Relaxed structures: Ba2LaNbO6

In Ba2LaNbO6, a fraction x of the Ba atoms was replaced by Ca. Every composition used one cell of 20 atoms with 4 of these sites, and the atoms and the lattice relaxed.

Ba3CaLa2Nb2O12 (Pm), unstable to distortion according to a learned potential, relaxed in PBEsol (VASP):
{"group": "Pm", "cell": {"a": 6.051, "b": 6.003, "c": 8.465, "beta": 91.59}, "sites": [["Ba", "1a", 0.4891, 0, 0.7573], ["Ba", "1b", 0.0117, 0.5, 0.7502], ["Ba", "1b", 0.9938, 0.5, 0.253], ["Ca", "1a", 0.5359, 0, 0.2476], ["La", "1a", 0.0034, 0, 0.0079], ["La", "1b", 0.5044, 0.5, 0.4991], ["Nb", "1a", 0.0048, 0, 0.495], ["Nb", "1b", 0.4962, 0.5, 0.0066], ["O", "1a", 0.1303, 0, 0.2756], ["O", "1a", 0.9217, 0, 0.7222], ["O", "1b", 0.4155, 0.5, 0.2293], ["O", "1b", 0.5821, 0.5, 0.778], ["O", "2c", 0.2151, 0.2422, 0.5468], ["O", "2c", 0.2651, 0.272, 0.9535], ["O", "2c", 0.7118, 0.2552, 0.0559], ["O", "2c", 0.7634, 0.2204, 0.4329]]}

Ba3CaLa2Nb2O12 (Pm), unstable to distortion according to a learned potential, relaxed in r2SCAN (VASP):
{"group": "Pm", "cell": {"a": 6.09, "b": 6.05, "c": 8.527, "beta": 91.42}, "sites": [["Ba", "1a", 0.4902, 0, 0.757], ["Ba", "1b", 0.0108, 0.5, 0.7503], ["Ba", "1b", 0.9954, 0.5, 0.2526], ["Ca", "1a", 0.5341, 0, 0.2476], ["La", "1a", 0.0032, 0, 0.0076], ["La", "1b", 0.5045, 0.5, 0.4989], ["Nb", "1a", 0.0051, 0, 0.4948], ["Nb", "1b", 0.4961, 0.5, 0.0068], ["O", "1a", 0.1274, 0, 0.2754], ["O", "1a", 0.9245, 0, 0.7217], ["O", "1b", 0.4195, 0.5, 0.2291], ["O", "1b", 0.5787, 0.5, 0.7782], ["O", "2c", 0.2149, 0.241, 0.5447], ["O", "2c", 0.2652, 0.2731, 0.9565], ["O", "2c", 0.7114, 0.256, 0.0538], ["O", "2c", 0.7638, 0.2196, 0.435]]}

BaCaLaNbO6 (Cm), relaxed in HSE06 (VASP):
{"group": "Cm", "cell": {"a": 10.167, "b": 6.017, "c": 5.967, "beta": 124.26}, "sites": [["Ba", "2a", 0.2438, 0, 0.7357], ["Ca", "2a", 0.2497, 0.5, 0.2854], ["La", "2a", 0.4946, 0.5, 0], ["Nb", "2a", 0.4985, 0, 0.4982], ["O", "2a", 0.2199, 0.5, 0.8515], ["O", "2a", 0.2758, 0, 0.194], ["O", "4b", 0.0645, 0.2836, 0.3209], ["O", "4b", 0.4444, 0.2509, 0.6467]]}

BaCaLaNbO6 (Cm), relaxed in PBEsol (VASP):
{"group": "Cm", "cell": {"a": 10.113, "b": 5.985, "c": 5.952, "beta": 124.29}, "sites": [["Ba", "2a", 0.2439, 0, 0.7353], ["Ca", "2a", 0.2502, 0.5, 0.2858], ["La", "2a", 0.4939, 0.5, 0.9992], ["Nb", "2a", 0.499, 0, 0.4989], ["O", "2a", 0.2198, 0.5, 0.8562], ["O", "2a", 0.274, 0, 0.191], ["O", "4b", 0.0668, 0.2827, 0.3221], ["O", "4b", 0.4428, 0.2536, 0.6448]]}

BaCa3La2Nb2O12 (Pm), unstable to distortion according to a learned potential, relaxed in PBEsol (VASP):
{"group": "Pm", "cell": {"a": 5.875, "b": 5.917, "c": 8.339, "beta": 92.48}, "sites": [["Ba", "1a", 0.5083, 0, 0.2494], ["Ca", "1a", 0.4616, 0, 0.7522], ["Ca", "1b", 0.0365, 0.5, 0.7393], ["Ca", "1b", 0.9646, 0.5, 0.2517], ["La", "1a", 0.9936, 0, 0.9916], ["La", "1b", 0.5001, 0.5, 0.5022], ["Nb", "1a", 0.9954, 0, 0.5042], ["Nb", "1b", 0.505, 0.5, 0.9936], ["O", "1a", 0.083, 0, 0.2778], ["O", "1a", 0.856, 0, 0.72], ["O", "1b", 0.3676, 0.5, 0.2172], ["O", "1b", 0.6395, 0.5, 0.7791], ["O", "2c", 0.2359, 0.2271, 0.577], ["O", "2c", 0.2814, 0.2621, 0.922], ["O", "2c", 0.7343, 0.2741, 0.0716], ["O", "2c", 0.7928, 0.2524, 0.4403]]}

BaCa3La2Nb2O12 (Pm), unstable to distortion according to a learned potential, relaxed in r2SCAN (VASP):
{"group": "Pm", "cell": {"a": 5.912, "b": 5.953, "c": 8.398, "beta": 92.42}, "sites": [["Ba", "1a", 0.5074, 0, 0.2492], ["Ca", "1a", 0.4628, 0, 0.7521], ["Ca", "1b", 0.035, 0.5, 0.7387], ["Ca", "1b", 0.9651, 0.5, 0.252], ["La", "1a", 0.9938, 0, 0.9918], ["La", "1b", 0.4998, 0.5, 0.502], ["Nb", "1a", 0.9953, 0, 0.5043], ["Nb", "1b", 0.5053, 0.5, 0.9931], ["O", "1a", 0.0811, 0, 0.2788], ["O", "1a", 0.8585, 0, 0.7202], ["O", "1b", 0.3685, 0.5, 0.2167], ["O", "1b", 0.6375, 0.5, 0.7793], ["O", "2c", 0.2353, 0.2266, 0.5759], ["O", "2c", 0.2824, 0.2627, 0.9227], ["O", "2c", 0.7341, 0.275, 0.0702], ["O", "2c", 0.7932, 0.2517, 0.4422]]}
